Monoclinic TiCr2Te5S from first principles

This crystal was built from TiCr2Te6 (C2/m) by replacing 16.7% of the Te by S in an ordered pattern.

Method
We optimised the atoms and lattice with plane-wave rVV10 in our DFT code, keeping the symmetry. We then ran r2SCAN+rVV10 (VASP) on the result.

Computing times, on virtual CPUs of a shared AMD EPYC server
Method | k-points | One run
rVV10 (our DFT code) | 9×9×9 | 2.9 min on 6 CPUs
r2SCAN+rVV10 (VASP) | 9×9×9 | not given
HSE06 (our DFT code) | 5×5×5 | 4.5 min on 8 CPUs
HISS (our DFT code) | 5×5×5 | 2.1 min on 8 CPUs
PBEsol+DMFT (w2dynamics) | 10×10×4 | not given
One run is the wall time to compute the 9-atom cell from scratch, at fixed geometry with those k-points, plus any analysis of its bands, orbitals and charges, which differs between methods. DMFT's k-points and times are for primitive cells, which can have fewer atoms, and one run covers its bands and all the iterations of its loop.

The formation energy's elemental references include the S8 molecule. The density of states is a broadened average over interpolated bands, and can be 20% or more from the value at the Fermi level itself. Bulk TiCr2Te5S was computed with parallel spins. At its relaxed geometry under rVV10, the lower of two antiparallel starts ends within 15 meV per magnetic atom, so the true order is left open. The geometry comes from the rVV10 functional, which tends to make lattice constants too large, by up to about 3%.

Properties
Property | rVV10 | r2SCAN+rVV10
Formation energy (eV/atom) | −0.410 | n/a
Spin moment per atom (μB) | 0.57 | 0.60
Volume per atom (Å³) | 25.97 | n/a
Density of states within 0.4 eV of E_F (states/eV per atom) | 0.50 | 0.41

It has no band gap in rVV10, and the states at the Fermi level are mainly Te p and Cr d. Dynamical mean-field theory (PBEsol+DMFT in w2dynamics; U = 4.5 eV and J = 0.7 eV on Cr d; U = 3.7 eV and J = 0.57 eV on Ti d; a static U of 3 eV on S p and 2 eV on Te p) describes the paramagnet at 600 K. Such results depend on U and J, and some true Mott insulators stay metals. The paramagnet is a bad metal, in which d electrons of Cr scatter too strongly to form quasiparticles, so it has no mass enhancement. It has unscreened d moments of up to 3.2 μB.

Structure
The crystal is monoclinic (Cm). Its primitive cell in POSCAR format:
TiCr2Te5S
1.0
0 -3.7572 0
-7.1114 1.8786 -1.1462
-3.2042 1.8786 -9.2658
Ti Cr S Te
1 2 1 5
Direct
0.9937 0.0165 0.9709
0.6645 0.0068 0.3223
0.3493 0.0136 0.6851
0.9582 0.2154 0.7009
0.0275 0.7462 0.3089
0.7027 0.7665 0.6389
0.3071 0.243 0.3712
0.6409 0.2701 0.0116
0.356 0.7219 0.9902